Relaxed structures: BN

A uniaxial stress strained BN along [1-100]. Positive strain is tensile. The atoms and the rest of the lattice relaxed, so that the only stress is the imposed one.

BN (P63/mmc), +0.5% uniaxial strain along [1-100], relaxed in rev-vdW-DF2 (VASP):
{"group": "Cmcm", "cell": {"a": 2.507, "b": 4.369, "c": 6.549}, "sites": [["B", "4c", 0, 0.0007, 0.75], ["N", "4c", 0, 0.3337, 0.75]]}

BN (P63/mmc), +1.5% uniaxial strain along [1-100], other dimensions held, relaxed in rev-vdW-DF2 (VASP):
{"group": "Cmcm", "cell": {"a": 2.51, "b": 4.413, "c": 6.548}, "sites": [["B", "4c", 0, 0.0016, 0.75], ["N", "4c", 0, 0.334, 0.75]]}
